Relaxed structures: HfO2

A uniaxial stress strained HfO2 along [100]. Positive strain is tensile. The atoms and the rest of the lattice relaxed, so that the only stress is the imposed one.

HfO2 (P42/mnm), +1.2% uniaxial strain along [100], relaxed in PBEsol (VASP):
{"group": "Pnnm", "cell": {"a": 4.773, "b": 4.868, "c": 3.194}, "sites": [["Hf", "2a", 0, 0, 0], ["O", "4g", 0.1972, 0.8072, 0.5]]}

HfO2 (P42/mnm), +2.4% uniaxial strain along [100], relaxed in PBEsol (VASP):
{"group": "Pnnm", "cell": {"a": 4.735, "b": 4.926, "c": 3.189}, "sites": [["Hf", "2a", 0, 0, 0], ["O", "4g", 0.1995, 0.8091, 0.5]]}

HfO2 (P42/mnm), +3.6% uniaxial strain along [100], relaxed in PBEsol (VASP):
{"group": "Pnnm", "cell": {"a": 4.698, "b": 4.984, "c": 3.185}, "sites": [["Hf", "2a", 0, 0, 0], ["O", "4g", 0.2017, 0.811, 0.5]]}

HfO2 (P42/mnm), +3.6% uniaxial strain along [100], other dimensions held, relaxed in PBEsol (VASP):
{"group": "Pnnm", "cell": {"a": 4.811, "b": 4.984, "c": 3.198}, "sites": [["Hf", "2a", 0, 0, 0], ["O", "4g", 0.1974, 0.8081, 0.5]]}
